Monoclinic MgMnBi2S4Br2 from first principles

The starting structure is a calculated one from the Open Quantum Materials Database.

Method
We optimised the atoms and lattice with plane-wave HSE06 in our DFT code, keeping the symmetry. We then ran r2SCAN+SOC (VASP) on the result. For comparison we relaxed it with r2SCAN (our DFT code).

Computing times, on virtual CPUs of a shared AMD EPYC server
Method | k-points | One run
HSE06 (our DFT code) | 7×7×3 | 63 s on 8 CPUs
r2SCAN (our DFT code) | 7×7×3 | 77 s on 2 CPUs
r2SCAN+SOC (VASP) | 7×7×3 | not given
r2SCAN+rVV10 (our DFT code) | 7×7×3 | 49 s on 4 CPUs
TASK (VASP) | 7×7×3 | not given
HISS (our DFT code) | 4×4×2 | 90 s on 2 CPUs
PBEsol+DMFT (w2dynamics) | 10×10×4 | not given
One run is the wall time to compute the 10-atom cell from scratch, at fixed geometry with those k-points, plus any analysis of its bands, orbitals and charges, which differs between methods. Semilocal runs correct the energies, forces and stresses of HISS (our DFT code) for a coarse k-mesh, and a single run's time leaves them out. DMFT's k-points and times are for primitive cells, which can have fewer atoms, and one run covers its bands and all the iterations of its loop.

The formation energy's elemental references include the Br2 molecule, antiferromagnetic fcc Mn and the S8 molecule. Bulk MgMnBi2S4Br2 was computed with parallel spins. At its relaxed geometry under PBEsol, the lower of two antiparallel starts ends about 40 meV per magnetic atom lower, so the moment, gap and stability given are not the ground state's.

Structure
data_MgMnBi2S4Br2
_symmetry_space_group_name_H-M 'C2/m'
_symmetry_Int_Tables_number 12
_cell_length_a 12.795
_cell_length_b 3.926
_cell_length_c 9.603
_cell_angle_alpha 90
_cell_angle_beta 91.8
_cell_angle_gamma 90
loop_
_atom_site_label
_atom_site_fract_x
_atom_site_fract_y
_atom_site_fract_z
Mg1 0 0 0
S1 0.0726 0 0.2566
S2 0.3617 0 0.4478
Mn1 0 0 0.5
Br1 0.3676 0 0.0623
Bi1 0.2891 0 0.6949

Properties
Property | HSE06 | r2SCAN | r2SCAN+SOC
Band gap (eV) | 2.38 | 1.64 | 1.29
Formation energy (eV/atom) | −0.946 | −1.021 | n/a
Spin moment per atom (μB) | 0.50 | 0.50 | 0.50
Volume per atom (Å³) | 24.10 | 23.94 | n/a
Harmonic-mean electron mass (m_e) | n/a | 0.451 | n/a
Harmonic-mean hole mass (m_e) | n/a | 0.85 | n/a

PBEsol in our DFT code disagrees on the harmonic-mean electron mass, giving 0.813 m_e. Dynamical mean-field theory (PBEsol+DMFT in w2dynamics; U = 6.8 eV and J = 0.76 eV on Mn d; a static U of 3 eV on Br p and 3 eV on S p) describes the paramagnet at 600 K. Such results depend on U and J, and a gap is typically 0.6 eV off. The paramagnet is an insulator, whose states are 24% Mn d just below the gap and 0% just above. It has a gap of about 2.0 eV and unscreened d moments of up to 4.8 μB.

Stability
At 0 K, PBEsol in our DFT code finds no imaginary vibration at the zone centre.